Crystal record: CoPd3Ni2 (Amm2)

The starting structure is that of Ni (P6_3/mmc), with 1/2 of the Ni replaced by Pd and 1/6 of the Ni replaced by Co in one ordered arrangement.

PBEsol: plane-wave DFT (VASP), gave the structure
MACE-MPA-0: machine-learned potential, relaxed for itself
TPSS: meta-GGA DFT (VASP), at the PBEsol geometry

Computing times, on virtual CPUs of a shared server
Method | k-points | One run
PBEsol (VASP) | 13×8×13 | 3.5 min on 8 CPUs
TPSS (VASP) | 13×8×13 | 6.1 min on 16 CPUs
MACE-MPA-0 | n/a | under 1 s on 1 CPU
One run is the wall time to compute the 6-atom cell from scratch, at fixed geometry with those k-points, plus any analysis of its bands, orbitals and charges, which differs between methods.

The density of states is a broadened average over interpolated bands, and can be 20% or more from the value at the Fermi level itself. Bulk CoPd3Ni2 was computed with parallel spins. At its relaxed geometry under PBEsol, one antiparallel start ends about 25 meV per magnetic atom higher, and no other order was tried. The k-mesh alone can make changes of about 3% in the density of states, so its trend here is hardly resolved.

The crystal is orthorhombic (Amm2). Its primitive cell in fractional coordinates:
a, b, c = 2.644, 4.297, 6.855 Å; α, β, γ = 90°, 101.12°, 90°
Co 0.8932 0 0.7864
Ni 0.5512 0 0.1025
Ni 0.1106 0.5 0.2212
Pd 0.4506 0.5 0.9013
Pd 0.2168 0 0.4336
Pd 0.7775 0.5 0.555

At 0 K, MACE-MPA-0 finds no imaginary vibration in a supercell of 48 atoms. In PBEsol it is unstable against its elements.

Property | Method and value
Formation energy (eV/atom) | PBEsol gives 0.092, MACE-MPA-0 gives 0.085
Spin moment per atom (μB) | PBEsol gives 0.74, TPSS gives 0.74
Volume per atom (Å³) | PBEsol gives 12.74, MACE-MPA-0 gives 13.43
Bulk modulus (GPa) | MACE-MPA-0 gives 171
Density of states at E_F (states/eV per atom) | PBEsol gives 1.48, TPSS gives 1.35

It has no band gap in PBEsol, and the states at the Fermi level are mainly Ni d, Pd d and Co d.